Relaxed structures: Ga4P3Sb

The amount of Ge in Ga4P3Sb was varied, by putting it in place of one P atom (site 1 of 2) in cells of 32 and 16 atoms. In each cell the atoms and the lattice relaxed.

Ga4P3Sb (Amm2), relaxed in HSE06:
{"group": "Amm2", "cell": {"a": 3.984, "b": 7.975, "c": 11.28}, "sites": [["Ga", "2a", 0, 0, 0.5148], ["Ga", "2a", 0, 0, 0.9982], ["Ga", "4e", 0.5, 0.2367, 0.7437], ["P", "2b", 0.5, 0, 0.874], ["P", "4d", 0, 0.2498, 0.1253], ["Sb", "2b", 0.5, 0, 0.375]]}

Ge substituting for P (site 1 of 2) in Ga4P3Sb (Amm2), 8.33% Ge, relaxed in r2SCAN:
32
Lattice="0 -8.0074 0.0183 7.8871 -4.0166 5.684 -7.8871 -4.0166 5.684" pbc="T T T"
Ga 0 -4.006 0.187
P 0 -6.003 1.427
P 0 -2 1.41
Ga -1.981 -2.123 2.742
Ga 1.981 -2.123 2.742
Ga -1.974 -5.885 2.783
Ga 1.974 -5.885 2.783
Sb -1.955 -8.021 4.237
Sb 1.955 -8.021 4.237
P -1.971 -3.983 4.224
P 1.971 -3.983 4.224
Sb -5.886 -8.026 4.264
Sb 5.886 -8.026 4.264
P -5.897 -4.027 4.276
P 5.897 -4.027 4.276
Ga 0 -4.016 5.649
Ga -3.924 -4.023 5.664
Ga 3.924 -4.023 5.664
Ga -3.914 -8.012 5.903
Ga 0 -8.042 5.919
Ga 3.914 -8.012 5.903
P -3.935 -10.024 7.116
P 0 -10.039 7.102
P 3.935 -10.024 7.116
P -3.933 -6.009 7.114
Ge 0 -5.982 7.108
P 3.933 -6.009 7.114
Ga -1.961 -9.921 8.472
Ga 1.961 -9.921 8.472
Ga -1.984 -6.171 8.484
Ga 1.984 -6.171 8.484
Ga 0 -8.034 11.344

Ge substituting for P (site 1 of 2) in Ga4P3Sb (Amm2), 8.33% Ge, relaxed in PBEsol:
32
Lattice="0 -7.9869 0.0194 7.8597 -4.0072 5.6683 -7.8597 -4.0072 5.6683" pbc="T T T"
Ga 0 -3.995 0.187
P 0 -5.991 1.422
P 0 -1.991 1.404
Ga -1.975 -2.119 2.729
Ga 1.975 -2.119 2.729
Ga -1.967 -5.869 2.775
Ga 1.967 -5.869 2.775
Sb -1.944 -8.002 4.223
Sb 1.944 -8.002 4.223
P -1.965 -3.971 4.211
P 1.965 -3.971 4.211
Sb -5.861 -8.006 4.254
Sb 5.861 -8.006 4.254
P -5.876 -4.02 4.267
P 5.876 -4.02 4.267
Ga -3.908 -4.014 5.65
Ga 0 -4.002 5.627
Ga 3.908 -4.014 5.65
Ga -3.894 -7.991 5.892
Ga 0 -8.024 5.909
Ga 3.894 -7.991 5.892
P -3.921 -10.003 7.096
P 0 -10.021 7.083
P 3.921 -10.003 7.096
P -3.915 -5.989 7.095
Ge 0 -5.961 7.089
P 3.915 -5.989 7.095
Ga -1.954 -9.898 8.45
Ga 1.954 -9.898 8.45
Ga -1.979 -6.161 8.464
Ga 1.979 -6.161 8.464
Ga 0 -8.015 11.314

Ge substituting for P (site 1 of 2) in Ga4P3Sb (Amm2), 8.33% Ge, relaxed in r2SCAN+D3(BJ)-ATM:
32
Lattice="0 -7.9773 0.0185 7.8552 -4.0017 5.6631 -7.8552 -4.0017 5.6631" pbc="T T T"
Ga 0 -3.991 0.187
P 0 -5.983 1.421
P 0 -1.991 1.404
Ga -1.973 -2.116 2.731
Ga 1.973 -2.116 2.731
Ga -1.966 -5.862 2.772
Ga 1.966 -5.862 2.772
Sb -5.861 -7.995 4.249
Sb -1.947 -7.991 4.22
Sb 1.947 -7.991 4.22
Sb 5.861 -7.995 4.249
P -1.964 -3.967 4.208
P 1.964 -3.967 4.208
P -5.873 -4.012 4.261
P 5.873 -4.012 4.261
Ga -3.907 -4.008 5.644
Ga 0 -4.001 5.627
Ga 3.907 -4.008 5.644
Ga -3.896 -7.982 5.883
Ga 0 -8.013 5.898
Ga 3.896 -7.982 5.883
P -3.919 -9.989 7.09
P 0 -10.005 7.076
P 3.919 -9.989 7.09
P -3.916 -5.984 7.088
Ge 0 -5.96 7.08
P 3.916 -5.984 7.088
Ga -1.953 -9.884 8.441
Ga 1.953 -9.884 8.441
Ga -1.975 -6.148 8.454
Ga 1.975 -6.148 8.454
Ga 0 -8.004 11.303

Ge substituting for P (site 1 of 2) in Ga4P3Sb (Amm2), 8.33% Ge, relaxed in HSE06:
32
Lattice="0 -8.0229 0.0183 7.9023 -4.0244 5.698 -7.9023 -4.0244 5.698" pbc="T T T"
Ga 0 -4.014 0.187
P 0 -6.017 1.43
P 0 -2.002 1.413
Ga -1.984 -2.128 2.748
Ga 1.984 -2.128 2.748
Ga -1.978 -5.896 2.789
Ga 1.978 -5.896 2.789
Sb -1.959 -8.037 4.244
Sb 1.959 -8.037 4.244
P -1.976 -3.99 4.233
P 1.976 -3.99 4.233
Sb -5.895 -8.039 4.276
Sb 5.895 -8.039 4.276
P -5.908 -4.035 4.288
P 5.908 -4.035 4.288
Ga -3.931 -4.031 5.677
Ga 0 -4.024 5.66
Ga 3.931 -4.031 5.677
Ga 0 -8.063 5.932
Ga -3.918 -8.027 5.919
Ga 3.918 -8.027 5.919
P 0 -10.063 7.121
P -3.942 -10.046 7.133
P 3.942 -10.046 7.133
P -3.941 -6.018 7.131
Ge 0 -5.995 7.124
P 3.941 -6.018 7.131
Ga -1.965 -9.94 8.494
Ga 1.965 -9.94 8.494
Ga -1.99 -6.181 8.508
Ga 1.99 -6.181 8.508
Ga 0 -8.049 11.372

Ge substituting for P (site 1 of 2) in Ga4P3Sb (Amm2), 16.7% Ge, relaxed in r2SCAN:
16
Lattice="-7.9352 0 0 -3.9676 -4.0772 5.6842 3.9676 3.9728 5.6103" pbc="T T T"
Sb -5.98 -0.042 4.213
Sb -1.955 -0.042 4.213
Ga -3.968 -0.055 5.819
Ga -7.935 -0.103 5.902
P -3.968 1.96 7.037
Ge 0 2.023 7.035
P -7.935 -2.095 7.085
P -3.968 -2.062 7.069
Ga -5.946 -1.974 8.43
Ga -1.989 -1.974 8.43
Ga -5.929 1.776 8.373
Ga -2.007 1.776 8.373
P -5.938 -0.07 9.867
P -1.997 -0.07 9.867
Ga -3.968 -0.1 11.265
Ga 0 -0.096 11.26

Ge substituting for P (site 1 of 2) in Ga4P3Sb (Amm2), 16.7% Ge, relaxed in PBEsol:
16
Lattice="-7.9073 0 0 -3.9537 -4.0727 5.6711 3.9537 3.9586 5.5903" pbc="T T T"
Sb -5.971 -0.049 4.199
Sb -1.937 -0.049 4.199
Ga -3.954 -0.062 5.794
Ga -7.907 -0.102 5.906
P -3.954 -2.064 7.045
P -3.954 1.951 7.009
Ge 0 2.032 7.019
P -7.907 -2.101 7.07
Ga -5.904 1.758 8.346
Ga -2.003 1.758 8.346
Ga -5.922 -1.979 8.406
Ga -1.985 -1.979 8.406
P -5.918 -0.08 9.839
P -1.989 -0.08 9.839
Ga -3.954 -0.101 11.225
Ga 0 -0.107 11.228

Ge substituting for P (site 1 of 2) in Ga4P3Sb (Amm2), 16.7% Ge, relaxed in r2SCAN+D3(BJ)-ATM:
16
Lattice="-7.9041 0 0 -3.9521 -4.064 5.6635 3.9521 3.957 5.5876" pbc="T T T"
Sb -5.959 -0.043 4.196
Sb -1.945 -0.043 4.196
Ga -3.952 -0.059 5.796
Ga -7.904 -0.101 5.884
P -3.952 -2.059 7.041
P -3.952 1.951 7.008
Ge 0 2.019 7.011
P -7.904 -2.09 7.058
Ga -5.904 1.766 8.341
Ga -2 1.766 8.341
Ga -5.922 -1.969 8.397
Ga -1.982 -1.969 8.397
P -5.915 -0.073 9.83
P -1.989 -0.073 9.83
Ga -3.952 -0.101 11.221
Ga 0 -0.101 11.217

Ge substituting for P (site 1 of 2) in Ga4P3Sb (Amm2), 16.7% Ge, relaxed in HSE06:
16
Lattice="-7.9614 0 0 -3.9807 -4.1057 5.6958 3.9807 3.9727 5.6017" pbc="T T T"
Sb -5.999 -0.049 4.214
Sb -1.962 -0.049 4.214
Ga -3.981 -0.075 5.818
Ga -7.961 -0.128 5.904
P -3.981 1.951 7.03
Ge 0 2.026 7.033
P -7.961 -2.12 7.096
P -3.981 -2.087 7.076
Ga -5.964 -2.004 8.437
Ga -1.997 -2.004 8.437
Ga -5.942 1.754 8.373
Ga -2.019 1.754 8.373
P -5.958 -0.094 9.871
P -2.003 -0.094 9.871
Ga -3.981 -0.121 11.264
Ga 0 -0.123 11.263
